Relaxed structures: TaSe2

The crystal structure of TaSe2 was changed from trigonal prismatic (2H) to R-3m, R3m (form 1), R3m (form 2) or octahedral (1T). The composition was held, and the atoms and the lattice relaxed within each structure's symmetry.

TaSe2 (R3m), started as R3m (form 2), relaxed in PBE+D3(BJ) (VASP):
{"group": "R3m", "cell": {"a": 3.433, "c": 36.921}, "sites": [["Se", "3a", 0, 0, 0.3709], ["Se", "3a", 0, 0, 0.5384], ["Se", "3a", 0, 0, 0.629], ["Se", "3a", 0, 0, 0.795], ["Ta", "3a", 0, 0, 0.0829], ["Ta", "3a", 0, 0, 0.9172]]}

TaSe2 (P-3m1), relaxed in PBE+D3(BJ) (VASP):
{"group": "P-3m1", "cell": {"a": 3.441, "c": 6.142}, "sites": [["Se", "2d", "1/3", "2/3", 0.2719], ["Ta", "1a", 0, 0, 0]]}
